Relaxed structures: CaCl2

In CaCl2, every Ca atom was replaced by Mg, Zn, Sr or Pb. Each began in the structure of CaCl2, and the atoms and the lattice relaxed within its symmetry.

CaCl2 (P42/mnm), relaxed in PBE (VASP):
{"group": "P4_2/mnm", "cell": {"a": 6.458, "c": 4.197}, "sites": [["Ca", "2a", 0, 0, 0], ["Cl", "4f", 0.1964, 0.8036, 0.5]]}

MgCl2 (P42/mnm), relaxed in PBE (VASP):
{"group": "P4_2/mnm", "cell": {"a": 6.009, "c": 3.73}, "sites": [["Cl", "4f", 0.1956, 0.8044, 0.5], ["Mg", "2a", 0, 0, 0]]}

ZnCl2 (P42/mnm), unstable to distortion according to a learned potential, relaxed in PBE (VASP):
{"group": "P4_2/mnm", "cell": {"a": 6.195, "c": 3.543}, "sites": [["Cl", "4f", 0.1852, 0.8148, 0.5], ["Zn", "2a", 0, 0, 0]]}

SrCl2 (P42/mnm), relaxed in PBE (VASP):
{"group": "P4_2/mnm", "cell": {"a": 6.763, "c": 4.502}, "sites": [["Cl", "4f", 0.1947, 0.8053, 0.5], ["Sr", "2a", 0, 0, 0]]}

SrCl2 (P42/mnm), held on the lattice of CaCl2, relaxed in PBE (VASP):
{"group": "P4_2/mnm", "cell": {"a": 6.458, "c": 4.197}, "sites": [["Cl", "4f", 0.1992, 0.8008, 0.5], ["Sr", "2a", 0, 0, 0]]}
